Relaxed structures: Li2ZrWO6

In Li2ZrWO6, every W atom was replaced by Mo or Te. Each began in the structure of Li2ZrWO6, and the atoms and the lattice relaxed within its symmetry.

Li2ZrWO6 (R3), relaxed in PBEsol (Quantum ESPRESSO):
{"group": "R3", "cell": {"a": 5.158, "c": 13.847}, "sites": [["Li", "3a", 0, 0, 0.2197], ["Li", "3a", 0, 0, 0.713], ["O", "9b", 0.0197, 0.3037, 0.5954], ["O", "9b", 0.0444, 0.7051, 0.1013], ["W", "3a", 0, 0, 0.5026], ["Zr", "3a", 0, 0, 0.9981]]}

Li2ZrMoO6 (R3), relaxed in PBEsol (Quantum ESPRESSO) (doubtful):
{"group": "R3", "cell": {"a": 5.157, "c": 13.833}, "sites": [["Li", "3a", 0, 0, 0.2926], ["Li", "3a", 0, 0, 0.7785], ["Mo", "3a", 0, 0, 0.4995], ["O", "9b", 0.0068, 0.6281, 0.2309], ["O", "9b", 0.0486, 0.3643, 0.0697], ["Zr", "3a", 0, 0, 0.0041]]}
